Relaxed structures: Pt5Cu6Zn

Films of Pt5Cu6Zn with (001) faces were cut to different thicknesses. Each has the bulk's composition, and bare surfaces. Indices refer to the conventional cell of the ordered crystal (Immm). On the tetragonal axes of the simpler crystal in which Zn and Pt aren't told apart, (001) is of the type {110}. The in-plane lattice was held at the bulk's, and all atoms relaxed.

The (001) surface of Pt5Cu6Zn (Immm), 5.7 Å film, relaxed in r2SCAN:
12
Lattice="3.8348 0 0 0 7.2609 0 0 0 16.8558" pbc="T T F"
Pt 0 0 6.629
Cu 1.917 1.794 6.564
Pt 0 3.63 6.556
Cu 1.917 5.467 6.564
Zn 1.917 0 8.428
Cu 0 1.824 8.428
Pt 1.917 3.63 8.428
Cu 0 5.437 8.428
Pt 0 0 10.227
Cu 1.917 1.794 10.292
Pt 0 3.63 10.3
Cu 1.917 5.467 10.292

The (001) surface of Pt5Cu6Zn (Immm), 5.7 Å film, relaxed in PBEsol:
12
Lattice="3.8153 0 0 0 7.226 0 0 0 16.8558" pbc="T T F"
Pt 0 0 6.63
Cu 1.908 1.789 6.57
Pt 0 3.613 6.563
Cu 1.908 5.437 6.57
Zn 1.908 0 8.428
Cu 0 1.814 8.428
Pt 1.908 3.613 8.428
Cu 0 5.412 8.428
Pt 0 0 10.226
Cu 1.908 1.789 10.286
Pt 0 3.613 10.292
Cu 1.908 5.437 10.286

The (001) surface of Pt5Cu6Zn (Immm), 11.4 Å film, relaxed in r2SCAN:
24
Lattice="3.8348 0 0 0 7.2609 0 0 0 22.5629" pbc="T T F"
Pt 0 3.63 6.518
Pt 0 0 6.644
Cu 1.917 1.801 6.551
Cu 1.917 5.46 6.551
Zn 1.917 0 8.407
Cu 0 1.839 8.412
Pt 1.917 3.63 8.405
Cu 0 5.422 8.412
Pt 0 0 10.246
Cu 1.917 1.817 10.327
Pt 0 3.63 10.343
Cu 1.917 5.444 10.327
Pt 1.917 0 12.22
Cu 0 1.814 12.236
Cu 0 5.447 12.236
Pt 1.917 3.63 12.316
Pt 0 0 14.158
Cu 1.917 1.791 14.151
Zn 0 3.63 14.156
Cu 1.917 5.47 14.151
Pt 1.917 3.63 15.918
Pt 1.917 0 16.045
Cu 0 1.829 16.012
Cu 0 5.432 16.012

The (001) surface of Pt5Cu6Zn (Immm), 11.4 Å film, relaxed in PBEsol:
24
Lattice="3.8153 0 0 0 7.226 0 0 0 22.5629" pbc="T T F"
Pt 0 3.613 6.548
Cu 1.908 1.794 6.573
Cu 1.908 5.432 6.573
Pt 0 0 6.659
Zn 1.908 0 8.42
Cu 0 1.827 8.429
Pt 1.908 3.613 8.421
Cu 0 5.399 8.429
Pt 0 0 10.26
Cu 1.908 1.808 10.329
Pt 0 3.613 10.349
Cu 1.908 5.418 10.329
Pt 1.908 0 12.214
Cu 0 1.805 12.233
Cu 0 5.421 12.233
Pt 1.908 3.613 12.303
Pt 0 0 14.142
Cu 1.908 1.786 14.133
Zn 0 3.613 14.142
Cu 1.908 5.44 14.133
Pt 1.908 3.613 15.904
Pt 1.908 0 16.015
Cu 0 1.819 15.99
Cu 0 5.407 15.99

The (001) surface of Pt5Cu6Zn (Immm), 17.1 Å film, relaxed in r2SCAN:
36
Lattice="3.8348 0 0 0 7.2609 0 0 0 28.27" pbc="T T F"
Cu 1.917 1.798 6.537
Pt 0 3.63 6.507
Cu 1.917 5.463 6.537
Pt 0 0 6.624
Zn 1.917 0 8.394
Cu 0 1.837 8.396
Pt 1.917 3.63 8.395
Cu 0 5.424 8.396
Pt 0 0 10.221
Cu 1.917 1.819 10.32
Pt 0 3.63 10.325
Cu 1.917 5.441 10.32
Pt 1.917 0 12.2
Cu 0 1.809 12.219
Cu 0 5.452 12.219
Pt 1.917 3.63 12.315
Pt 0 0 14.135
Cu 1.917 1.795 14.135
Zn 0 3.63 14.135
Cu 1.917 5.466 14.135
Pt 1.917 3.63 15.955
Pt 1.917 0 16.07
Cu 0 1.809 16.051
Cu 0 5.452 16.051
Pt 0 3.63 17.945
Pt 0 0 18.049
Cu 1.917 1.819 17.95
Cu 1.917 5.441 17.95
Zn 1.917 0 19.876
Cu 0 1.837 19.874
Pt 1.917 3.63 19.875
Cu 0 5.424 19.874
Pt 0 0 21.646
Cu 1.917 1.798 21.733
Cu 1.917 5.463 21.733
Pt 0 3.63 21.763

The (001) surface of Pt5Cu6Zn (Immm), 17.1 Å film, relaxed in PBEsol:
36
Lattice="3.8153 0 0 0 7.226 0 0 0 28.27" pbc="T T F"
Pt 0 3.613 6.549
Cu 1.908 1.792 6.572
Cu 1.908 5.434 6.572
Pt 0 0 6.652
Zn 1.908 0 8.42
Cu 0 1.825 8.426
Pt 1.908 3.613 8.422
Cu 0 5.401 8.426
Pt 0 0 10.249
Cu 1.908 1.81 10.335
Pt 0 3.613 10.344
Cu 1.908 5.416 10.335
Pt 1.908 0 12.21
Cu 0 1.801 12.23
Cu 0 5.425 12.23
Pt 1.908 3.613 12.314
Pt 0 0 14.135
Cu 1.908 1.79 14.135
Zn 0 3.613 14.135
Cu 1.908 5.436 14.135
Cu 0 1.801 16.04
Pt 1.908 3.613 15.956
Cu 0 5.425 16.04
Pt 1.908 0 16.06
Cu 1.908 1.81 17.935
Pt 0 3.613 17.926
Cu 1.908 5.416 17.935
Pt 0 0 18.021
Cu 0 1.825 19.844
Pt 1.908 3.613 19.848
Cu 0 5.401 19.844
Zn 1.908 0 19.85
Pt 0 0 21.618
Cu 1.908 1.792 21.698
Pt 0 3.613 21.721
Cu 1.908 5.434 21.698
